Relaxed structures: Nb2O5

In Nb2O5, one O atom in 30 (next to 2 Nb) was replaced by H, Si or As. All runs used one cell of 42 atoms, in which the atoms and the lattice relaxed.

Nb2O5 (C2/m), relaxed in r2SCAN:
{"group": "C2/m", "cell": {"a": 12.896, "b": 3.824, "c": 3.982, "beta": 90.71}, "sites": [["Nb", "4i", 0.1463, 0, 0.0665], ["O", "2a", 0, 0, 0], ["O", "4i", 0.1487, 0, 0.5122], ["O", "4i", 0.1848, 0.5, 0.004]]}

Nb2O5 (C2/m), relaxed in r2SCAN+D3(BJ):
{"group": "C2/m", "cell": {"a": 12.877, "b": 3.817, "c": 3.97, "beta": 90.7}, "sites": [["Nb", "4i", 0.1463, 0, 0.0661], ["O", "2a", 0, 0, 0], ["O", "4i", 0.1488, 0, 0.5133], ["O", "4i", 0.1848, 0.5, 0.0039]]}

H substituting for O (next to 2 Nb) in Nb2O5 (C2/m), 1 in 30, relaxed in r2SCAN:
{"group": "C2/m", "cell": {"a": 12.908, "b": 11.522, "c": 7.885, "beta": 90.73}, "sites": [["H", "2a", 0, 0, 0], ["Nb", "4i", 0.1453, 0, 0.5312], ["Nb", "4i", 0.1512, 0, 0.0275], ["Nb", "8j", 0.1462, 0.3322, 0.0294], ["Nb", "8j", 0.1466, 0.3335, 0.5295], ["O", "2c", 0, 0, 0.5], ["O", "4g", 0, 0.335, 0], ["O", "4h", 0, 0.3351, 0.5], ["O", "4i", 0.1362, 0, 0.2514], ["O", "4i", 0.1383, 0, 0.7598], ["O", "4i", 0.1877, 0.5, 0.5039], ["O", "4i", 0.1883, 0.5, 0.0008], ["O", "8j", 0.1495, 0.3351, 0.2564], ["O", "8j", 0.1498, 0.3343, 0.7568], ["O", "8j", 0.1836, 0.1673, 0.0019], ["O", "8j", 0.1837, 0.1664, 0.503]]}

H substituting for O (next to 2 Nb) in Nb2O5 (C2/m), 1 in 30, relaxed in PBEsol:
{"group": "C2/m", "cell": {"a": 12.917, "b": 11.508, "c": 7.81, "beta": 90.61}, "sites": [["H", "2a", 0, 0, 0], ["Nb", "4i", 0.1453, 0, 0.5264], ["Nb", "4i", 0.1525, 0, 0.023], ["Nb", "8j", 0.146, 0.332, 0.0243], ["Nb", "8j", 0.1466, 0.3334, 0.5246], ["O", "2c", 0, 0, 0.5], ["O", "4g", 0, 0.3338, 0], ["O", "4h", 0, 0.3352, 0.5], ["O", "4i", 0.1356, 0, 0.2509], ["O", "4i", 0.1371, 0, 0.7599], ["O", "4i", 0.1879, 0.5, 0.0007], ["O", "4i", 0.188, 0.5, 0.5035], ["O", "8j", 0.1496, 0.335, 0.2559], ["O", "8j", 0.1498, 0.3342, 0.7568], ["O", "8j", 0.1837, 0.1663, 0.5025], ["O", "8j", 0.1838, 0.1667, 0.002]]}

H substituting for O (next to 2 Nb) in Nb2O5 (C2/m), 1 in 30, relaxed in r2SCAN+D3(BJ):
{"group": "C2/m", "cell": {"a": 12.889, "b": 11.498, "c": 7.86, "beta": 90.71}, "sites": [["H", "2a", 0, 0, 0], ["Nb", "4i", 0.1452, 0, 0.5307], ["Nb", "4i", 0.1507, 0, 0.0271], ["Nb", "8j", 0.1462, 0.3324, 0.0289], ["Nb", "8j", 0.1466, 0.3335, 0.5291], ["O", "2c", 0, 0, 0.5], ["O", "4g", 0, 0.3353, 0], ["O", "4h", 0, 0.3353, 0.5], ["O", "4i", 0.1357, 0, 0.2519], ["O", "4i", 0.1377, 0, 0.7602], ["O", "4i", 0.1878, 0.5, 0.5041], ["O", "4i", 0.1885, 0.5, 0.0006], ["O", "8j", 0.1497, 0.3353, 0.2568], ["O", "8j", 0.1499, 0.3343, 0.7573], ["O", "8j", 0.1834, 0.1673, 0.0019], ["O", "8j", 0.1836, 0.1664, 0.5028]]}

Si substituting for O (next to 2 Nb) in Nb2O5 (C2/m), 1 in 30, spin-polarized, relaxed in r2SCAN:
42
Lattice="0.1314 0 -8.0665 6.4894 -5.68 -0.0108 -6.4894 -5.68 0.0108" pbc="T T T"
O 0.169 -7.768 -7.976
O -3.803 -7.48 -8.049
O -3.803 -3.874 -8.049
O 0.169 -3.585 -7.976
O 2.401 -5.677 -7.935
Nb 2.076 -7.63 -7.743
Nb 2.076 -3.723 -7.743
Nb -3.649 -5.677 -7.14
O 4.775 -5.677 -6.203
O -2.153 -7.172 -6.067
O -2.153 -4.182 -6.067
O 2.037 -7.714 -5.977
O 2.037 -3.639 -5.977
O -4.617 -5.677 -5.642
Nb 4.618 -5.677 -4.429
Nb -1.882 -7.53 -4.29
Nb -1.882 -3.824 -4.29
O 0.005 -7.551 -4.189
O 4.091 -7.604 -4.196
O 0.005 -3.802 -4.189
O 4.091 -3.75 -4.196
O 2.429 -5.677 -4.11
O 6.443 -5.677 -4.018
O -4.074 -7.555 -3.821
Nb 1.897 -7.564 -3.768
O -2.423 -5.677 -3.784
O -4.074 -3.798 -3.821
Nb 1.897 -3.79 -3.768
Nb -4.647 -5.677 -3.647
O -1.776 -7.719 -2.151
O 4.477 -5.677 -2.177
O -1.776 -3.634 -2.151
O 1.844 -7.503 -2
O 1.844 -3.85 -2
O -5.098 -5.677 -1.845
Nb -1.775 -7.672 -0.379
Si -5.96 -5.677 -0.421
Nb 4.553 -5.677 -0.407
Nb -1.775 -3.681 -0.379
O -2.023 -5.677 -0.226
O 4.001 -7.598 -0.009
O 4.001 -3.756 -0.009

Si substituting for O (next to 2 Nb) in Nb2O5 (C2/m), 1 in 30, spin-polarized, relaxed in PBEsol:
42
Lattice="0.1396 0 -7.9986 6.4642 -5.6771 -0.0178 -6.4642 -5.6771 0.0178" pbc="T T T"
O 4.136 -7.591 -8.007
O -3.792 -7.47 -7.977
O -3.792 -3.878 -7.977
O 4.136 -3.756 -8.007
O 0.167 -7.808 -7.92
O 2.41 -5.674 -7.89
O 0.167 -3.54 -7.92
Nb 2.08 -7.638 -7.711
Nb 2.08 -3.71 -7.711
Nb -3.56 -5.674 -7.02
O 4.786 -5.674 -6.174
O -2.166 -7.134 -6.041
O -2.166 -4.214 -6.041
O 2.024 -7.699 -5.933
O 2.024 -3.649 -5.933
O -4.602 -5.674 -5.576
Nb 4.605 -5.674 -4.386
O 4.076 -7.599 -4.18
Nb -1.876 -7.526 -4.238
O 0.006 -7.549 -4.167
Nb -1.876 -3.822 -4.238
O 0.006 -3.799 -4.167
O 4.076 -3.748 -4.18
O 2.434 -5.674 -4.069
O 6.423 -5.674 -3.979
O -4.051 -7.55 -3.786
Nb 1.9 -7.561 -3.759
O -4.051 -3.798 -3.786
Nb 1.9 -3.787 -3.759
O -2.412 -5.674 -3.742
Nb -4.619 -5.674 -3.59
O -1.777 -7.718 -2.151
O 4.494 -5.674 -2.151
O -1.777 -3.63 -2.151
O 1.837 -7.509 -1.976
O 1.837 -3.839 -1.976
O -5.09 -5.674 -1.792
Nb -1.778 -7.657 -0.367
Nb 4.503 -5.674 -0.371
Nb -1.778 -3.69 -0.367
Si -5.904 -5.674 -0.34
O -1.985 -5.674 -0.251

Si substituting for O (next to 2 Nb) in Nb2O5 (C2/m), 1 in 30, spin-polarized, relaxed in r2SCAN+D3(BJ):
42
Lattice="0.1279 0 -8.0189 6.4862 -5.6655 -0.0081 -6.4862 -5.6655 0.0081" pbc="T T T"
O 4.122 -7.579 -8.018
O 4.122 -3.745 -8.018
O 0.16 -7.754 -7.911
O 2.388 -5.662 -7.876
O 0.16 -3.57 -7.911
Nb 2.067 -7.615 -7.701
Nb 2.067 -3.709 -7.701
Nb -3.653 -5.662 -7.108
O 4.784 -5.662 -6.176
O -2.157 -7.15 -6.047
O -2.157 -4.174 -6.047
O 2.038 -7.712 -5.934
O 2.038 -3.612 -5.934
O -4.617 -5.662 -5.607
Nb 4.624 -5.662 -4.399
Nb -1.878 -7.512 -4.268
Nb -1.878 -3.812 -4.268
O 4.09 -7.584 -4.176
O 0.008 -7.53 -4.177
O 0.008 -3.794 -4.177
O 4.09 -3.741 -4.176
O 2.427 -5.662 -4.093
O 6.443 -5.662 -3.989
O -4.065 -7.537 -3.788
O -2.418 -5.662 -3.759
O -4.065 -3.787 -3.788
Nb 1.895 -7.543 -3.749
Nb 1.895 -3.781 -3.749
Nb -4.639 -5.662 -3.62
O 4.466 -5.662 -2.17
O -1.76 -7.71 -2.145
O -1.76 -3.614 -2.145
O 1.832 -7.478 -1.978
O 1.832 -3.846 -1.978
O -5.11 -5.662 -1.825
Nb -1.773 -7.654 -0.371
Si -5.977 -5.662 -0.404
Nb 4.54 -5.662 -0.396
Nb -1.773 -3.67 -0.371
O -2.024 -5.662 -0.245
O -3.937 -7.458 0
O -3.937 -3.866 0

As substituting for O (next to 2 Nb) in Nb2O5 (C2/m), 1 in 30, relaxed in r2SCAN:
42
Lattice="0.1128 0.0001 -8.0275 6.503 -5.6695 0.0032 -6.5038 -5.6704 -0.003" pbc="T T T"
O 0.143 -7.779 -7.936
O 2.426 -5.666 -7.929
O 0.143 -3.554 -7.935
Nb 2.053 -7.647 -7.747
Nb 2.054 -3.686 -7.747
Nb -3.622 -5.667 -7.077
O 4.825 -5.667 -6.212
O -2.2 -7.078 -6.074
O -2.2 -4.257 -6.074
O 2.027 -7.72 -5.98
O 2.028 -3.613 -5.98
O -4.59 -5.667 -5.596
Nb 4.623 -5.667 -4.431
Nb -1.901 -7.506 -4.286
Nb -1.901 -3.828 -4.286
O 4.074 -7.594 -4.21
O -0.007 -7.527 -4.209
O -0.007 -3.805 -4.209
O 4.074 -3.739 -4.209
O 2.449 -5.666 -4.105
O 6.453 -5.666 -3.998
Nb 1.878 -7.551 -3.77
O -4.074 -7.537 -3.789
O -4.074 -3.797 -3.789
Nb 1.878 -3.782 -3.77
O -2.444 -5.667 -3.737
Nb -4.692 -5.667 -3.573
O -1.736 -7.735 -2.171
O 4.503 -5.667 -2.165
O -1.736 -3.6 -2.171
O 1.836 -7.496 -1.985
O 1.836 -3.837 -1.985
O -5.164 -5.667 -1.795
Nb -1.772 -7.642 -0.405
Nb 4.469 -5.667 -0.396
Nb -1.772 -3.692 -0.405
O -1.987 -5.667 -0.271
As -6.078 -5.666 -0.237
O 4.027 -7.584 -0.006
O -3.894 -7.438 -0.011
O -3.893 -3.896 -0.011
O 4.027 -3.75 -0.007

As substituting for O (next to 2 Nb) in Nb2O5 (C2/m), 1 in 30, relaxed in PBEsol:
42
Lattice="0.1125 0.0001 -7.9373 6.4967 -5.6661 0.0033 -6.4971 -5.6665 -0.0032" pbc="T T T"
O 4.133 -7.581 -7.928
O 4.133 -3.745 -7.928
O 0.14 -7.782 -7.843
O 2.425 -5.663 -7.845
O 0.14 -3.544 -7.843
Nb 2.051 -7.645 -7.691
Nb 2.052 -3.68 -7.691
Nb -3.61 -5.663 -7.014
O 4.835 -5.663 -6.151
O -2.191 -7.07 -6.03
O -2.19 -4.256 -6.03
O 2.022 -7.709 -5.904
O 2.022 -3.616 -5.904
O -4.586 -5.662 -5.532
Nb 4.632 -5.663 -4.354
O 4.086 -7.587 -4.167
Nb -1.903 -7.506 -4.222
O -0.009 -7.521 -4.159
Nb -1.903 -3.821 -4.222
O -0.009 -3.806 -4.159
O 4.086 -3.739 -4.167
O 2.448 -5.663 -4.056
O 6.456 -5.663 -3.959
O -4.064 -7.535 -3.751
Nb 1.881 -7.545 -3.757
O -4.064 -3.792 -3.751
Nb 1.881 -3.781 -3.757
O -2.445 -5.663 -3.693
Nb -4.662 -5.663 -3.532
O -1.744 -7.727 -2.149
O 4.513 -5.663 -2.143
O -1.743 -3.6 -2.149
O 1.836 -7.498 -1.954
O 1.837 -3.828 -1.954
O -5.179 -5.663 -1.769
Nb -1.777 -7.636 -0.369
Nb 4.448 -5.663 -0.362
Nb -1.777 -3.691 -0.369
O -1.991 -5.663 -0.293
As -6.085 -5.662 -0.2
O -3.911 -7.433 -0.02
O -3.91 -3.893 -0.021

As substituting for O (next to 2 Nb) in Nb2O5 (C2/m), 1 in 30, relaxed in r2SCAN+D3(BJ):
42
Lattice="0.1094 0 -7.9746 6.5013 -5.653 0.0058 -6.5014 -5.6531 -0.0059" pbc="T T T"
O 0.134 -7.76 -7.859
O 2.416 -5.65 -7.863
O 0.134 -3.54 -7.859
Nb 2.044 -7.629 -7.703
Nb 2.044 -3.67 -7.703
Nb -3.631 -5.65 -7.043
O 4.839 -5.65 -6.178
O -2.204 -7.057 -6.054
O -2.204 -4.243 -6.054
O 2.032 -7.716 -5.932
O 2.032 -3.583 -5.932
O -4.592 -5.65 -5.557
Nb 4.633 -5.65 -4.393
Nb -1.898 -7.486 -4.26
Nb -1.898 -3.815 -4.26
O 4.076 -7.57 -4.185
O -0.006 -7.502 -4.197
O -0.005 -3.798 -4.197
O 4.076 -3.73 -4.185
O 2.448 -5.65 -4.085
O 6.456 -5.65 -3.965
O -4.063 -7.515 -3.752
Nb 1.874 -7.527 -3.752
O -4.063 -3.784 -3.752
Nb 1.874 -3.772 -3.752
O -2.438 -5.65 -3.709
Nb -4.682 -5.65 -3.543
O -1.716 -7.725 -2.162
O 4.495 -5.65 -2.155
O -1.716 -3.575 -2.162
O 1.821 -7.467 -1.962
O 1.821 -3.833 -1.962
O -5.172 -5.65 -1.773
Nb -1.771 -7.621 -0.394
Nb 4.459 -5.65 -0.383
Nb -1.771 -3.679 -0.394
O -1.995 -5.65 -0.294
As -6.092 -5.65 -0.221
O 4.02 -7.562 0.003
O -3.902 -7.414 -0.034
O -3.902 -3.886 -0.033
O 4.02 -3.737 0.003
